Relaxed structures: Rh2O3

Biaxial strain was applied to Rh2O3 in the (0001) plane. Positive strain is tensile. The atoms and the rest of the lattice relaxed, so that the only stress is the imposed one.

Rh2O3 (R-3c), -0.8% biaxial strain in the (0001) plane, relaxed in PBE:
{"group": "R-3c", "cell": {"a": 5.134, "c": 14.161}, "sites": [["O", "18e", 0, 0.3002, 0.75], ["Rh", "12c", 0, 0, 0.1513]]}

Rh2O3 (R-3c), +0.8% biaxial strain in the (0001) plane, relaxed in PBE:
{"group": "R-3c", "cell": {"a": 5.217, "c": 13.887}, "sites": [["O", "18e", 0, 0.2992, 0.25], ["Rh", "12c", 0, 0, 0.1503]]}

Rh2O3 (R-3c), +1.6% biaxial strain in the (0001) plane, relaxed in PBE:
{"group": "R-3c", "cell": {"a": 5.258, "c": 13.753}, "sites": [["O", "18e", 0, 0.2986, 0.75], ["Rh", "12c", 0, 0, 0.1497]]}

Rh2O3 (R-3c), +1.6% biaxial strain in the (0001) plane, other dimensions held, relaxed in PBE:
{"group": "R-3c", "cell": {"a": 5.258, "c": 14.023}, "sites": [["O", "18e", 0, 0.2984, 0.75], ["Rh", "12c", 0, 0, 0.1506]]}
